Relaxed structures: MgCd3Hg2Te6

In MgCd3Hg2Te6, one Te atom in 12 (site 1 of 6) was replaced by P or Sb. All runs used one cell of 24 atoms, in which the atoms and the lattice relaxed.

MgCd3Hg2Te6 (P1), relaxed in r2SCAN:
24
Lattice="-2.6747 -4.636 7.5644 -2.675 4.6358 7.5642 -9.3349 2.3185 -7.5548" pbc="T T T"
Cd -10.664 0.001 -3.769
Te -7.986 0 -2.793
Mg -7.572 2.318 -1.269
Te -4.93 2.318 -0.322
Cd -12.004 -2.317 0.011
Cd -12.004 2.319 0.011
Te -9.314 2.318 0.93
Hg -4.451 0 1.257
Te -1.771 0.001 2.21
Cd -8.912 0 2.527
Cd -8.913 4.636 2.527
Te -6.235 0 3.47
Te -6.235 4.636 3.47
Cd -13.338 0.001 3.795
Te -10.661 -0.001 4.771
Hg -5.794 -2.318 5.054
Hg -5.794 2.318 5.053
Te -3.111 -2.318 5.993
Te -3.111 2.318 5.993
Mg -10.246 2.317 6.295
Te -7.605 2.318 7.243
Te -11.989 2.317 8.494
Hg -7.126 0 8.822
Te -4.446 0.001 9.775

MgCd3Hg2Te6 (P1), relaxed in PBEsol:
24
Lattice="-2.6497 -4.5937 7.4961 -2.6501 4.5934 7.4958 -9.2497 2.2975 -7.4871" pbc="T T T"
Cd -10.57 0.002 -3.738
Te -7.918 -0.001 -2.784
Mg -7.501 2.296 -1.258
Te -4.872 2.297 -0.315
Cd -11.896 -2.296 0.012
Cd -11.896 2.298 0.011
Te -9.236 2.296 0.931
Hg -4.41 0 1.249
Te -1.756 0.001 2.191
Cd -8.828 0 2.503
Cd -8.829 4.593 2.502
Te -6.178 0 3.439
Te -6.179 4.594 3.439
Cd -13.22 0.002 3.758
Te -10.568 -0.001 4.712
Hg -5.737 -2.296 5.006
Hg -5.737 2.297 5.006
Te -3.08 -2.296 5.939
Te -3.081 2.297 5.939
Mg -10.151 2.296 6.238
Te -7.522 2.297 7.181
Te -11.886 2.296 8.427
Hg -7.06 0 8.745
Te -4.406 0.001 9.687

P substituting for Te (site 1 of 6) in MgCd3Hg2Te6 (P1), 1 in 12, relaxed in r2SCAN:
24
Lattice="-2.6607 -4.61 7.477 -2.6546 4.5662 7.4523 -9.2696 2.3081 -7.4602" pbc="T T T"
Cd -10.558 0.035 -3.684
Cd -10.564 4.573 -3.696
Mg -7.581 2.297 -1.257
Te -4.907 2.284 -0.319
Cd -11.879 2.301 -0.013
Cd -11.602 -2.302 0.133
Te -9.24 2.282 0.98
Hg -4.389 -0.018 1.268
Te -1.717 -0.01 2.144
Cd -8.949 -0.258 2.315
Cd -8.962 4.833 2.293
Te -6.25 -0.028 3.409
Te -6.274 4.573 3.391
Te -10.555 -0.007 4.693
Te -10.545 4.551 4.68
Hg -5.725 -2.318 4.991
Hg -5.78 2.286 4.988
Te -3.112 2.323 5.931
Te -3.082 -2.359 5.956
Mg -10.347 2.277 6.342
Te -7.611 2.256 7.149
P -11.867 2.262 8.332
Hg -7.058 -0.024 8.749
Te -4.403 -0.029 9.656

P substituting for Te (site 1 of 6) in MgCd3Hg2Te6 (P1), 1 in 12, relaxed in PBEsol:
24
Lattice="-2.6456 -4.5667 7.415 -2.6331 4.5264 7.3947 -9.164 2.2772 -7.385" pbc="T T T"
Cd -10.446 0.024 -3.639
Cd -10.45 4.522 -3.648
Mg -7.51 2.27 -1.24
Te -4.847 2.264 -0.31
Cd -11.758 2.269 0.008
Cd -11.504 -2.292 0.149
Te -9.146 2.255 0.999
Hg -4.353 -0.019 1.258
Te -1.705 -0.009 2.131
Cd -8.849 -0.258 2.309
Cd -8.859 4.775 2.29
Te -6.19 -0.028 3.385
Te -6.207 4.532 3.368
Te -10.445 -0.005 4.648
Te -10.431 4.498 4.639
Hg -5.722 2.262 4.948
Hg -5.676 -2.298 4.954
Te -3.055 -2.338 5.911
Te -3.081 2.303 5.889
Mg -10.258 2.25 6.309
Te -7.53 2.237 7.093
P -11.768 2.237 8.292
Hg -6.998 -0.021 8.678
Te -4.367 -0.026 9.582

Sb substituting for Te (site 1 of 6) in MgCd3Hg2Te6 (P1), 1 in 12, relaxed in r2SCAN:
24
Lattice="-2.6988 -4.6184 7.5922 -2.6924 4.5994 7.5828 -9.3212 2.3057 -7.5503" pbc="T T T"
Cd -10.672 0.007 -3.725
Cd -10.656 4.601 -3.748
Te -7.986 0.015 -2.794
Mg -7.6 2.3 -1.226
Te -4.934 2.301 -0.324
Cd -12.001 2.293 0.039
Cd -11.934 -2.3 0.123
Te -9.325 2.295 0.996
Hg -4.478 -0.003 1.284
Te -1.801 -0.005 2.217
Cd -8.974 -0.109 2.523
Cd -8.97 4.705 2.516
Te -6.277 0.003 3.491
Te -6.267 4.582 3.484
Te -10.678 -0.03 4.797
Hg -5.818 -2.315 5.061
Hg -5.771 2.294 5.103
Te -3.152 -2.328 6.026
Te -3.109 2.316 6.025
Mg -10.238 2.297 6.285
Te -7.602 2.283 7.267
Sb -11.967 2.285 8.458
Hg -7.15 -0.022 8.883
Te -4.467 -0.009 9.807

Sb substituting for Te (site 1 of 6) in MgCd3Hg2Te6 (P1), 1 in 12, relaxed in PBEsol:
24
Lattice="-2.6706 -4.5798 7.5179 -2.6653 4.5558 7.5051 -9.2439 2.289 -7.4819" pbc="T T T"
Cd -10.585 0.01 -3.697
Cd -10.568 4.563 -3.721
Te -7.923 0.017 -2.79
Mg -7.537 2.281 -1.214
Te -4.881 2.28 -0.317
Cd -11.899 2.275 0.033
Cd -11.835 -2.275 0.111
Te -9.255 2.274 0.994
Hg -4.438 -0.003 1.276
Te -1.784 -0.006 2.193
Cd -8.885 -0.104 2.49
Cd -8.88 4.659 2.483
Te -6.214 4.54 3.449
Te -6.225 0.003 3.454
Te -10.587 -0.033 4.726
Hg -5.763 -2.293 5.012
Hg -5.71 2.272 5.046
Te -3.121 -2.309 5.965
Te -3.074 2.293 5.965
Mg -10.139 2.277 6.213
Te -7.518 2.26 7.196
Sb -11.866 2.26 8.371
Hg -7.087 -0.023 8.798
Te -4.427 -0.013 9.709
